Monoclinic LiBaMnF6 from first principles

The starting structure is that of LiSrTiF6 (P-31c), with Ti replaced by Mn, and Sr replaced by Ba.

VASP relaxed the atoms and the lattice in PBE+U, with PBE PAW potentials (Li_sv, F, Mn_pv, Ba_sv_GW), a 520 eV cutoff, Gaussian smearing of 0.05 eV, U = 3.9 eV on Mn d and 5×5×2 k-points along the computed cell's own vectors. r2SCAN was run once at that geometry, with no U, from the same starting spins. The spins are collinear and spin–orbit coupling is left out, so no moment has an orbital part. An atom's moment is the part within a sphere round it, so the atoms' moments needn't add up to the cell's. In a test, such moments on V to Ni lay typically 0.2 to 0.4 μB from measured ordered moments. In a test, a search of spin orders like the one below ended with antiparallel spins for three in four known antiferromagnets, and with parallel ones for seven in eight ferromagnets.

Computing times, on virtual CPUs of a shared Intel Xeon server
Method | k-points | Work | Runs | Total CPU time
PBE+U (VASP) | 5×5×2 | 1 cell of 18 atoms, relaxed | 22 | 14 h
r2SCAN (VASP) | 5×5×2 | 1 cell of 18 atoms, fixed geometry | 1 | 1.9 h
A total includes any relaxation, mostly from another method's geometry, and further runs for band edges, spin states, other properties or references, whose cells and meshes can differ.

The PBE+U formation energy is against the pure elements, each relaxed by the same method but with no U on Mn. It includes the fitted corrections of Wang et al. (2021) that the Materials Project uses: −0.462 eV for each F and −1.668 eV for each Mn. In a test on known compounds, such values lay typically 0.05 eV per atom from measured enthalpies, and over 0.18 in one case of ten. It doesn't show whether the crystal is stable against other compounds.

The crystal is monoclinic, Cc (No. 9), with a = 5.252 Å, b = 9.497 Å, c = 11.169 Å, β = 91.4°. These and the sites are of the conventional cell, and the computed one has 18 atoms.

Element | Site | Position | Spin moment in PBE+U (μB) | Spin moment in r2SCAN (μB)
Li | 4a | 0.4812, 0.1516, 0.2525 | 0.00 | 0.00
F | 4a | 0.2041, 0.1836, 0.6460 | −0.01 | 0.00
F | 4a | 0.2935, 0.3105, 0.3475 | 0.00 | 0.01
F | 4a | 0.1287, 0.4791, 0.1561 | 0.00 | 0.01
F | 4a | 0.3804, 0.0032, 0.8589 | 0.05 | 0.06
F | 4a | 0.1891, 0.1791, 0.1439 | 0.05 | 0.06
F | 4a | 0.3226, 0.6932, 0.3434 | 0.00 | 0.01
Mn | 4a | 0.4949, 0.1725, 0.7482 | 3.82 | 3.74
Ba | 4a | 0.4937, 0.4983, 0.4964 | 0.00 | 0.00

Net spin moment of the 18-atom cell: PBE+U gives 8.00 μB, r2SCAN gives 8.00 μB
Formation energy: PBE+U gives −3.384 eV/atom
Volume: PBE+U gives 15.47 Å³ per atom

In PBE+U the state given has parallel spins, and a gap at the computed k-points. Its spins started with sizes of 5 μB on Mn. The crystal was first relaxed from a start with parallel spins, and one other pattern of signs was then tried at that geometry. The first state was taken further. The other had antiparallel spins that cancel, and lay 11 meV per atom of Mn above it. An order that wasn't tried may lie lower. While the symmetry was kept, the lowest of these states had partly filled d levels and no gap. So it was relaxed again with no symmetry, which lets the d orbitals fill otherwise. That lowered it by 50 meV per atom, and gave the structure and values here. The orders weren't compared again. Any distortions of under 0.02 Å were then averaged out. The crystal started in the space group P-31c and ended in Cc. That change may belong to this one state at 0 K, and need not be seen in a sample.